Crystal record: Ti10Zn8GaGe (I4/mmm)

Ti10Zn8GaGe was built from Ti5Zn4Al (P4/mmm) by replacing 50% of the Al by Ga in an ordered pattern, then replacing Al by Ge.

Structure relaxed by r2SCAN in a DFT program. Relaxed separately: the hybrid HSE06, PBEsol and the machine-learned potential PET-MAD-S 1.6.

Computing times, on virtual CPUs of a shared AMD EPYC server
Method | k-points | One run
r2SCAN | 7×7×7 | 2 min on 2 CPUs
PBEsol | 7×7×7 | 1.8 min on 2 CPUs
r2SCAN+SOC | 7×7×7 | 68 s on 12 CPUs
HSE06 | 7×7×7 | 2.2 min on 16 CPUs
PET-MAD-S 1.6 | n/a | under 1 s on 1 CPU
One run is the wall time to compute the 20-atom cell from scratch, at fixed geometry with those k-points, plus any analysis of its bands, orbitals and charges, which differs between methods.

HSE06 tends to make a metal's bands too wide and its moments too large, so a GGA is often nearer to measurement. The density of states is a broadened average over interpolated bands, and can be 20% or more from the value at the Fermi level itself.

{"space_group": "I4/mmm (No. 139)", "abc_angstrom": [3.974, 3.974, 38.542], "angles": [90, 90, 90], "sites": [["Ga", "2b", 0, 0, 0.5], ["Ge", "2a", 0, 0, 0], ["Ti", "4d", 0, 0.5, 0.25], ["Ti", "8g", 0, 0.5, 0.1501], ["Ti", "8g", 0, 0.5, 0.0497], ["Zn", "4e", 0, 0, 0.2998], ["Zn", "4e", 0, 0, 0.2001], ["Zn", "4e", 0, 0, 0.3996], ["Zn", "4e", 0, 0, 0.1003]]}

Property | r2SCAN | HSE06 | PBEsol | PET-MAD-S 1.6
Formation energy (eV/atom) | −0.280 | −0.223 | −0.283 | −0.303
Volume per atom (Å³) | 15.22 | 15.42 | 14.85 | 15.22
Bulk modulus (GPa) | n/a | n/a | n/a | 109
Density of states within 0.4 eV of E_F (states/eV per atom) | 0.90 | 0.67 | 0.94 | n/a
Highest phonon at Γ (cm⁻¹) | n/a | n/a | 312 | 309

It has no band gap in r2SCAN, and the states at the Fermi level are mainly Ti d. It has none in HSE06 either.

At 0 K, PBEsol finds no imaginary vibration at the zone centre.